Relaxed structures: ZrCo2

Biaxial strain was applied to ZrCo2 in the (001) plane. Positive strain is tensile. The atoms and the rest of the lattice relaxed, so that the only stress is the imposed one.

ZrCo2 (Fd-3m), relaxed in r2SCAN-L (VASP):
{"group": "Fd-3m", "origin": 2, "cell": {"a": 6.865}, "sites": [["Co", "16d", 0, 0, 0.5], ["Zr", "8a", 0.125, 0.125, 0.125]]}

ZrCo2 (Fd-3m), relaxed in HSE12 (our DFT code):
{"group": "Fd-3m", "origin": 2, "cell": {"a": 6.814}, "sites": [["Co", "16d", 0, 0, 0.5], ["Zr", "8a", 0.125, 0.125, 0.125]]}

ZrCo2 (Fd-3m), relaxed in HSE06 (our DFT code):
{"group": "Fd-3m", "origin": 2, "cell": {"a": 6.815}, "sites": [["Co", "16d", 0, 0, 0.5], ["Zr", "8a", 0.125, 0.125, 0.125]]}

ZrCo2 (Fd-3m), +0.5% biaxial strain in the (001) plane, relaxed in r2SCAN (our DFT code):
{"group": "I4_1/amd", "origin": 2, "cell": {"a": 4.861, "c": 6.808}, "sites": [["Co", "8c", 0, 0, 0], ["Zr", "4b", 0, 0.25, 0.375]]}

ZrCo2 (Fd-3m), +0.5% biaxial strain in the (001) plane, relaxed in r2SCAN-L (VASP):
{"group": "I4_1/amd", "origin": 2, "cell": {"a": 4.879, "c": 6.831}, "sites": [["Co", "8c", 0, 0, 0], ["Zr", "4b", 0, 0.25, 0.375]]}

ZrCo2 (Fd-3m), +0.5% biaxial strain in the (001) plane, relaxed in HSE12 (our DFT code):
{"group": "I4_1/amd", "origin": 2, "cell": {"a": 4.842, "c": 6.772}, "sites": [["Co", "8c", 0, 0, 0], ["Zr", "4b", 0, 0.25, 0.375]]}

ZrCo2 (Fd-3m), +1% biaxial strain in the (001) plane, relaxed in r2SCAN (our DFT code):
{"group": "I4_1/amd", "origin": 2, "cell": {"a": 4.885, "c": 6.775}, "sites": [["Co", "8c", 0, 0, 0], ["Zr", "4b", 0, 0.25, 0.375]]}

ZrCo2 (Fd-3m), +1% biaxial strain in the (001) plane, relaxed in r2SCAN-L (VASP):
{"group": "I4_1/amd", "origin": 2, "cell": {"a": 4.903, "c": 6.798}, "sites": [["Co", "8c", 0, 0, 0], ["Zr", "4b", 0, 0.25, 0.375]]}

ZrCo2 (Fd-3m), +1% biaxial strain in the (001) plane, relaxed in HSE12 (our DFT code):
{"group": "I4_1/amd", "origin": 2, "cell": {"a": 4.866, "c": 6.729}, "sites": [["Co", "8c", 0, 0, 0], ["Zr", "4b", 0, 0.25, 0.375]]}

ZrCo2 (Fd-3m), +1.5% biaxial strain in the (001) plane, relaxed in r2SCAN (our DFT code):
{"group": "I4_1/amd", "origin": 2, "cell": {"a": 4.909, "c": 6.742}, "sites": [["Co", "8c", 0, 0, 0], ["Zr", "4b", 0, 0.25, 0.375]]}

ZrCo2 (Fd-3m), +1.5% biaxial strain in the (001) plane, relaxed in r2SCAN-L (VASP):
{"group": "I4_1/amd", "origin": 2, "cell": {"a": 4.927, "c": 6.764}, "sites": [["Co", "8c", 0, 0, 0], ["Zr", "4b", 0, 0.25, 0.375]]}

ZrCo2 (Fd-3m), +1.5% biaxial strain in the (001) plane, relaxed in HSE12 (our DFT code):
{"group": "I4_1/amd", "origin": 2, "cell": {"a": 4.89, "c": 6.686}, "sites": [["Co", "8c", 0, 0, 0], ["Zr", "4b", 0, 0.25, 0.375]]}

ZrCo2 (Fd-3m), +1.5% biaxial strain in the (001) plane, relaxed in HSE06 (our DFT code):
{"group": "I4_1/amd", "origin": 2, "cell": {"a": 4.891, "c": 6.695}, "sites": [["Co", "8c", 0, 0, 0], ["Zr", "4b", 0, 0.25, 0.375]]}

ZrCo2 (Fd-3m), +1.5% biaxial strain in the (001) plane, relaxed in LDA (CP2K):
{"group": "I4_1/amd", "origin": 2, "cell": {"a": 4.837, "c": 6.638}, "sites": [["Co", "8c", 0, 0, 0], ["Zr", "4b", 0, 0.25, 0.375]]}

ZrCo2 (Fd-3m), +1.5% biaxial strain in the (001) plane, other dimensions held, relaxed in r2SCAN (our DFT code):
{"group": "I4_1/amd", "origin": 2, "cell": {"a": 4.909, "c": 6.84}, "sites": [["Co", "8c", 0, 0, 0], ["Zr", "4b", 0, 0.25, 0.375]]}

ZrCo2 (Fd-3m), +1.5% biaxial strain in the (001) plane, other dimensions held, relaxed in r2SCAN-L (VASP):
{"group": "I4_1/amd", "origin": 2, "cell": {"a": 4.927, "c": 6.865}, "sites": [["Co", "8c", 0, 0, 0], ["Zr", "4b", 0, 0.25, 0.375]]}

ZrCo2 (Fd-3m), +1.5% biaxial strain in the (001) plane, other dimensions held, relaxed in HSE12 (our DFT code):
{"group": "I4_1/amd", "origin": 2, "cell": {"a": 4.89, "c": 6.814}, "sites": [["Co", "8c", 0, 0, 0], ["Zr", "4b", 0, 0.25, 0.375]]}
